Relaxed structures: NiCu3

In NiCu3, one Cu atom in 24 (next to 8 Cu and 4 Ni) was replaced by Li or Mn. All runs used one cell of 32 atoms, in which the atoms and the lattice relaxed.

Li substituting for Cu (next to 8 Cu and 4 Ni) in NiCu3 (P4/mmm), 1 in 24, relaxed in r2SCAN:
{"group": "I4mm", "cell": {"a": 7.103, "c": 14.122}, "sites": [["Cu", "2a", 0, 0, 0.1216], ["Cu", "2a", 0, 0, 0.3773], ["Cu", "2a", 0, 0, 0.6235], ["Cu", "4b", 0, 0.5, 0.1225], ["Cu", "4b", 0, 0.5, 0.3774], ["Cu", "8c", 0.2497, 0.2497, 0.3775], ["Cu", "8c", 0.25, 0.25, 0.6226], ["Cu", "8d", 0, 0.2497, 0.25], ["Cu", "8d", 0, 0.2508, 0.7497], ["Li", "2a", 0, 0, 0.8785], ["Ni", "8d", 0, 0.2496, 0.4999], ["Ni", "8d", 0, 0.2507, 0.0002]]}

Li substituting for Cu (next to 8 Cu and 4 Ni) in NiCu3 (P4/mmm), 1 in 24, relaxed in PBEsol:
{"group": "I4mm", "cell": {"a": 7.078, "c": 14.085}, "sites": [["Cu", "2a", 0, 0, 0.1218], ["Cu", "2a", 0, 0, 0.3772], ["Cu", "2a", 0, 0, 0.6235], ["Cu", "4b", 0, 0.5, 0.1226], ["Cu", "4b", 0, 0.5, 0.3773], ["Cu", "8c", 0.2498, 0.2498, 0.3774], ["Cu", "8c", 0.2499, 0.2499, 0.6227], ["Cu", "8d", 0, 0.2497, 0.25], ["Cu", "8d", 0, 0.2508, 0.7497], ["Li", "2a", 0, 0, 0.8781], ["Ni", "8d", 0, 0.2496, 0.4999], ["Ni", "8d", 0, 0.2505, 0.0002]]}

Mn substituting for Cu (next to 8 Cu and 4 Ni) in NiCu3 (P4/mmm), 1 in 24, spin-polarized, relaxed in r2SCAN:
{"group": "I4mm", "cell": {"a": 7.14, "c": 14.096}, "sites": [["Cu", "2a", 0, 0, 0.1207], ["Cu", "2a", 0, 0, 0.3776], ["Cu", "2a", 0, 0, 0.6231], ["Cu", "4b", 0, 0.5, 0.1231], ["Cu", "4b", 0, 0.5, 0.3768], ["Cu", "8c", 0.247, 0.247, 0.3772], ["Cu", "8c", 0.25, 0.25, 0.1226], ["Cu", "8d", 0, 0.2489, 0.2493], ["Cu", "8d", 0, 0.2513, 0.7493], ["Mn", "2a", 0, 0, 0.8826], ["Ni", "8d", 0, 0.2493, 0.5005], ["Ni", "8d", 0, 0.2535, 0.0001]]}

Mn substituting for Cu (next to 8 Cu and 4 Ni) in NiCu3 (P4/mmm), 1 in 24, spin-polarized, relaxed in PBEsol:
{"group": "I4mm", "cell": {"a": 7.092, "c": 14.092}, "sites": [["Cu", "2a", 0, 0, 0.1213], ["Cu", "2a", 0, 0, 0.3774], ["Cu", "2a", 0, 0, 0.6229], ["Cu", "4b", 0, 0.5, 0.1232], ["Cu", "4b", 0, 0.5, 0.3766], ["Cu", "8c", 0.2481, 0.2481, 0.3771], ["Cu", "8c", 0.2499, 0.2499, 0.1226], ["Cu", "8d", 0, 0.2492, 0.2495], ["Cu", "8d", 0, 0.2499, 0.7499], ["Mn", "2a", 0, 0, 0.8834], ["Ni", "8d", 0, 0.2497, 0.5003], ["Ni", "8d", 0, 0.252, 0.9994]]}
